Relaxed structures: Zn4S3Te

In Zn4S3Te, every Zn atom was replaced by Mg or Ge. Each began in the structure of Zn4S3Te, and the atoms and the lattice relaxed within its symmetry.

Zn4S3Te (R3m), relaxed in vdW-DF3-opt1 (Quantum ESPRESSO):
{"group": "R3m", "cell": {"a": 3.923, "c": 38.51}, "sites": [["S", "3a", 0, 0, 0.1943], ["S", "3a", 0, 0, 0.4489], ["S", "3a", 0, 0, 0.9397], ["Te", "3a", 0, 0, 0.6957], ["Zn", "3a", 0, 0, 0.2548], ["Zn", "3a", 0, 0, 0.5094], ["Zn", "3a", 0, 0, 0.7638], ["Zn", "3a", 0, 0, 0.9994]]}

Zn4S3Te (R3m), relaxed in LDA+U (VASP):
{"group": "R3m", "cell": {"a": 3.823, "c": 37.552}, "sites": [["S", "3a", 0, 0, 0.0606], ["S", "3a", 0, 0, 0.551], ["S", "3a", 0, 0, 0.8057], ["Te", "3a", 0, 0, 0.3042], ["Zn", "3a", 0, 0, 0.0009], ["Zn", "3a", 0, 0, 0.2358], ["Zn", "3a", 0, 0, 0.4906], ["Zn", "3a", 0, 0, 0.7453]]}

Mg4S3Te (R3m), relaxed in PBEsol (our DFT code):
{"group": "R3m", "cell": {"a": 4.122, "c": 40.678}, "sites": [["Mg", "3a", 0, 0, 0.0009], ["Mg", "3a", 0, 0, 0.2355], ["Mg", "3a", 0, 0, 0.4906], ["Mg", "3a", 0, 0, 0.7457], ["S", "3a", 0, 0, 0.0611], ["S", "3a", 0, 0, 0.5508], ["S", "3a", 0, 0, 0.8059], ["Te", "3a", 0, 0, 0.3036]]}

Mg4S3Te (R3m), relaxed in LDA+U (VASP):
{"group": "R3m", "cell": {"a": 4.085, "c": 40.299}, "sites": [["Mg", "3a", 0, 0, 0.2543], ["Mg", "3a", 0, 0, 0.5094], ["Mg", "3a", 0, 0, 0.7646], ["Mg", "3a", 0, 0, 0.999], ["S", "3a", 0, 0, 0.1941], ["S", "3a", 0, 0, 0.4492], ["S", "3a", 0, 0, 0.9388], ["Te", "3a", 0, 0, 0.6964]]}

Mg4S3Te (R3m), relaxed in LDA (CP2K):
{"group": "R3m", "cell": {"a": 4.116, "c": 40.578}, "sites": [["Mg", "3a", 0, 0, 0.2545], ["Mg", "3a", 0, 0, 0.5093], ["Mg", "3a", 0, 0, 0.7644], ["Mg", "3a", 0, 0, 0.9992], ["S", "3a", 0, 0, 0.1942], ["S", "3a", 0, 0, 0.4491], ["S", "3a", 0, 0, 0.9391], ["Te", "3a", 0, 0, 0.696]]}

Ge4S3Te (R3m), unstable to distortion according to a learned potential, relaxed in r2SCAN (our DFT code):
{"group": "R3m", "cell": {"a": 4.793, "c": 30.525}, "sites": [["Ge", "3a", 0, 0, 0.2277], ["Ge", "3a", 0, 0, 0.4831], ["Ge", "3a", 0, 0, 0.7369], ["Ge", "3a", 0, 0, 0.9889], ["S", "3a", 0, 0, 0.0662], ["S", "3a", 0, 0, 0.5601], ["S", "3a", 0, 0, 0.8141], ["Te", "3a", 0, 0, 0.317]]}

Ge4S3Te (R3m), unstable to distortion according to a learned potential, relaxed in PBEsol (our DFT code):
{"group": "R3m", "cell": {"a": 4.719, "c": 29.89}, "sites": [["Ge", "3a", 0, 0, 0.0118], ["Ge", "3a", 0, 0, 0.2645], ["Ge", "3a", 0, 0, 0.5179], ["Ge", "3a", 0, 0, 0.7739], ["S", "3a", 0, 0, 0.1847], ["S", "3a", 0, 0, 0.4386], ["S", "3a", 0, 0, 0.9326], ["Te", "3a", 0, 0, 0.682]]}

Ge4S3Te (R3m), unstable to distortion according to a learned potential, relaxed in vdW-DF3-opt1 (Quantum ESPRESSO):
{"group": "R3m", "cell": {"a": 4.747, "c": 29.959}, "sites": [["Ge", "3a", 0, 0, 0.012], ["Ge", "3a", 0, 0, 0.2642], ["Ge", "3a", 0, 0, 0.5179], ["Ge", "3a", 0, 0, 0.774], ["S", "3a", 0, 0, 0.1845], ["S", "3a", 0, 0, 0.4386], ["S", "3a", 0, 0, 0.9324], ["Te", "3a", 0, 0, 0.6822]]}

Ge4S3Te (R3m), unstable to distortion according to a learned potential, relaxed in LDA+U (VASP):
{"group": "R3m", "cell": {"a": 4.658, "c": 29.396}, "sites": [["Ge", "3a", 0, 0, 0.0111], ["Ge", "3a", 0, 0, 0.2636], ["Ge", "3a", 0, 0, 0.5185], ["Ge", "3a", 0, 0, 0.7769], ["S", "3a", 0, 0, 0.183], ["S", "3a", 0, 0, 0.4381], ["S", "3a", 0, 0, 0.9313], ["Te", "3a", 0, 0, 0.6833]]}

Ge4S3Te (R3m), unstable to distortion according to a learned potential, relaxed in LDA (CP2K):
{"group": "R3m", "cell": {"a": 4.67, "c": 29.511}, "sites": [["Ge", "3a", 0, 0, 0.011], ["Ge", "3a", 0, 0, 0.2633], ["Ge", "3a", 0, 0, 0.5183], ["Ge", "3a", 0, 0, 0.776], ["S", "3a", 0, 0, 0.1836], ["S", "3a", 0, 0, 0.4387], ["S", "3a", 0, 0, 0.9317], ["Te", "3a", 0, 0, 0.6834]]}
